Computed properties of ZrMoRu (I4mm)

ZrMoRu was built from ZrTaRu (I4mm) by replacing Ta by Mo.

How was it computed?
Structure relaxed by r2SCAN in a DFT program. Relaxed separately: PBEsol.

Computing times, on virtual CPUs of a shared AMD EPYC server
Method | k-points | One run
r2SCAN | 12×12×12 | 49 s on 1 CPU
PBEsol | 12×12×12 | 25 s on 1 CPU
r2SCAN+SOC | 12×12×12 | 78 s on 1 CPU
HSE06 | 10×10×10 | 52 s on 4 CPUs
HSE12s | 10×10×10 | 48 s on 4 CPUs
One run is the wall time to compute the 3-atom cell from scratch, at fixed geometry with those k-points, plus any analysis of its bands, orbitals and charges, which differs between methods.

The plasma energy is the unscreened one, from the bands' slopes on the Fermi surface, which was sampled on a fine grid of its own, and not on the k-mesh. It is not the plasmon's energy, which is shifted by transitions between bands. Among metals that have been measured, Drude fits to optical data mostly come within 10% of such values for simple and noble metals. They are up to about 40% lower for transition metals and their compounds, and lower still for strongly correlated ones. The mean over directions is a root mean square. The resistivity is only the part that phonons cause in a perfect, ordered crystal, by the Boltzmann equation with harmonic phonons and no thermal expansion. In tests, half of 74 compounds measured 1.1 to 2 times r2SCAN's value, or 1.2 to 2.1 times PBEsol's, in part from their defects. A quarter measured more, carbides often several times as much, and a few about a third less than was computed. The mean over directions is the inverse of the mean conductivity, and is near a polycrystal's value.

Where are the atoms?
The crystal is tetragonal, I4mm (No. 107), with a = 3.220 Å, c = 9.761 Å. Its sites are Zr 2a (0, 0, 0.004); Ru 2a (0, 0, 0.333); Mo 2a (0, 0, 0.680).

What does the calculation predict?
Property | Method and value
Formation energy (eV/atom) | r2SCAN gives −0.101, PBEsol gives −0.078
Volume per atom (Å³) | r2SCAN gives 16.87, PBEsol gives 16.46
Resistivity from phonons at 300 K (mean over directions), in μΩ cm | r2SCAN gives 30.6, PBEsol gives 37.5
Drude plasma energy (mean over directions), in eV | r2SCAN gives 4.56, PBEsol gives 4.67

It has no band gap in r2SCAN, and the states at the Fermi level are mainly Mo d and Ru d. It has none in HSE06 or HSE12s either.

What is known of its stability?
At 0 K, r2SCAN finds no imaginary vibration in a supercell of 192 atoms.